Computed properties of CaCdSn2P4 (I-4)

CaCdSn2P4 was built from MgCdSn2P4 (I-4) by replacing Mg by Ca.

Method
Our DFT code relaxed the cell in r2SCAN, with our DFT code's soft PAW datasets, plane waves to 500 eV, Gaussian smearing of 0.02 eV. That geometry also served for the hybrid HSE06 (our DFT code) and MN15-L (VASP). A copy was also relaxed with PBEsol (our DFT code).

Computing times, on virtual CPUs of a shared AMD EPYC server
Method | k-points | One run
r2SCAN (our DFT code) | 6×6×6 | 79 s on 1 CPU
PBEsol (our DFT code) | 6×6×6 | 60 s on 1 CPU
MN15-L (VASP) | 6×6×6 | not given
r2SCAN+D3(BJ)-ATM (our DFT code) | 6×6×6 | 41 s on 1 CPU
HSE06 (our DFT code) | 3×3×3 | 55 s on 1 CPU
One run is the wall time to compute the 8-atom cell from scratch, at fixed geometry with those k-points, plus any analysis of its bands, orbitals and charges, which differs between methods.

The formation energy's elemental references include orthorhombic P. MN15-L is a nonseparable meta-GGA of the Minnesota family, fitted mostly to molecules. MN15-L typically makes a semiconductor's gap 0.5 eV too narrow.

Properties
Band gap (eV): r2SCAN gives 1.12, HSE06 gives 1.49, PBEsol gives 0.76, MN15-L gives 1.47
Formation energy (eV/atom): r2SCAN gives −0.352, PBEsol gives −0.243
Volume per atom (Å³): r2SCAN gives 27.25, PBEsol gives 26.77
Bulk modulus (GPa): PBEsol gives 56
Harmonic-mean electron mass (m_e): r2SCAN gives 0.138, PBEsol gives 0.111, MN15-L gives 0.165
Harmonic-mean hole mass (m_e): r2SCAN gives 0.33, PBEsol gives 0.27, MN15-L gives 0.37
Shear modulus (GPa): PBEsol gives 15

In r2SCAN the gap is direct; the valence edge is mainly P p.

Stability
At 0 K, r2SCAN finds no imaginary vibration at the zone centre.

Structure
The crystal is tetragonal (I-4). Its primitive cell in POSCAR format:
CaCdSn2P4
1.0
-3.1012 3.1012 5.6669
3.1012 -3.1012 5.6669
3.1012 3.1012 -5.6669
Ca P Cd Sn
1 4 1 2
Direct
0 0 0
0.4054 0.8684 0.0132
0.1316 0.1448 0.537
0.8552 0.3922 0.9868
0.6078 0.5946 0.463
0.25 0.75 0.5
0.5 0.5 0
0.75 0.25 0.5

Ca has 4 P at 2.78 Å; Cd has 4 P at 2.63 Å; Sn has 4 P at 2.51 to 2.53 Å.